Relaxed structures: CsSrBr3

Films of CsSrBr3 were cut with (001) or (100) faces. Each has the bulk's composition, and bare surfaces. Indices refer to the conventional cell of the ordered crystal (Pnma). The in-plane lattice was held at the bulk's, and all atoms relaxed.

The (100) surface of CsSrBr3 (Pnma), 8.4 Å film, relaxed in PBEsol (VASP):
20
Lattice="11.6531 0 0 0 8.0743 0 0 0 20.6371" pbc="T T F"
Br 0.212 1.427 6.754
Br 5.614 1.427 6.754
Cs 8.74 0.189 7.739
Br 2.913 4.659 8.126
Br 8.74 3.817 8.236
Sr 0.084 3.802 8.373
Sr 5.742 3.802 8.373
Cs 2.913 0.157 8.642
Br 6.201 6.509 9.659
Br 11.279 6.509 9.659
Br 0.374 2.471 10.978
Br 5.452 2.471 10.978
Cs 8.74 4.194 11.995
Sr 5.911 7.839 12.264
Sr 11.569 7.839 12.264
Br 2.913 7.854 12.401
Br 8.74 0.622 12.511
Cs 2.913 4.226 12.898
Br 6.039 5.464 13.883
Br 11.441 5.464 13.883
